Relaxed structures: HfZrO4

Films of HfZrO4 with (010) faces were cut to different thicknesses. Each has the bulk's composition, and bare surfaces. Indices refer to the conventional cell of the ordered crystal (Pc). The in-plane lattice was held at the bulk's, and all atoms relaxed.

HfZrO4 (Pc), relaxed in PBEsol (Quantum ESPRESSO):
{"group": "Pc", "cell": {"a": 5.056, "b": 5.035, "c": 5.24, "beta": 90.16}, "sites": [["Hf", "2a", 0.7421, 0.2681, 0.9662], ["O", "2a", 0.3815, 0.0727, 0.8702], ["O", "2a", 0.4918, 0.4611, 0.2321], ["O", "2a", 0.8798, 0.0687, 0.6358], ["O", "2a", 0.989, 0.4607, 0.2652], ["Zr", "2a", 0.2418, 0.2666, 0.5305]]}

The (010) surface of HfZrO4 (Pc), 5.0 Å film, relaxed in PBEsol (Quantum ESPRESSO):
12
Lattice="5.2399 0.0014 0 -0.0153 5.0557 0 0 0 17.349" pbc="T T F"
O 1.737 0.48 6.579
O 0.849 2.993 6.577
Hf 0.37 1.411 7.643
Zr 2.228 3.939 7.574
O 4.021 0.081 8.247
O 3.86 2.596 8.245
O 1.401 0.081 9.102
O 1.24 2.595 9.104
Hf 2.99 1.412 9.706
Zr 4.848 3.94 9.775
O 4.357 0.481 10.77
O 3.469 2.993 10.772

The (010) surface of HfZrO4 (Pc), 10.1 Å film, relaxed in PBEsol (Quantum ESPRESSO):
24
Lattice="5.2399 0.0014 0 -0.0153 5.0557 0 0 0 22.3751" pbc="T T F"
O 1.732 0.441 6.553
O 0.835 2.959 6.56
Zr 2.258 3.896 7.537
Hf 0.331 1.366 7.619
O 3.95 0.103 8.377
O 3.928 2.616 8.387
O 1.34 0.01 9.008
O 1.297 2.528 9.014
Hf 2.871 1.325 9.826
Zr 4.987 3.851 9.832
O 4.585 0.697 10.789
O 3.255 3.211 10.778
O 1.965 0.697 11.586
O 0.636 3.21 11.598
Hf 0.251 1.324 12.549
Zr 2.367 3.851 12.543
O 3.96 0.011 13.368
O 3.917 2.528 13.361
O 1.33 0.103 13.998
O 1.308 2.615 13.988
Hf 2.951 1.366 14.756
Zr 4.878 3.897 14.839
O 4.352 0.441 15.822
O 3.455 2.96 15.815

The (010) surface of HfZrO4 (Pc), 15.1 Å film, relaxed in PBEsol (Quantum ESPRESSO):
36
Lattice="5.2399 0.0014 0 -0.0153 5.0557 0 0 0 27.4012" pbc="T T F"
O 1.731 0.422 6.548
O 0.833 2.94 6.554
Zr 2.259 3.877 7.529
Hf 0.326 1.347 7.613
O 3.946 0.087 8.381
O 3.931 2.599 8.393
O 1.301 2.506 9.005
O 1.317 5.044 8.997
Hf 2.857 1.3 9.827
Zr 5 3.828 9.835
O 4.559 0.648 10.813
O 3.272 3.162 10.799
O 1.946 0.689 11.567
O 0.645 3.207 11.585
Hf 0.198 1.342 12.54
Zr 2.428 3.87 12.534
O 3.871 0.088 13.486
O 3.999 2.601 13.487
O 1.251 0.087 13.915
O 1.379 2.601 13.914
Hf 2.818 1.343 14.862
Zr 5.047 3.871 14.867
O 4.566 0.69 15.834
O 3.265 3.207 15.816
O 1.939 0.647 16.588
O 0.652 3.161 16.602
Hf 0.237 1.299 17.575
Zr 2.38 3.827 17.566
O 3.921 2.506 18.396
O 3.937 5.045 18.404
O 1.326 0.086 19.02
O 1.311 2.599 19.008
Hf 2.946 1.348 19.789
Zr 4.879 3.878 19.872
O 3.453 2.941 20.847
O 4.351 0.423 20.853
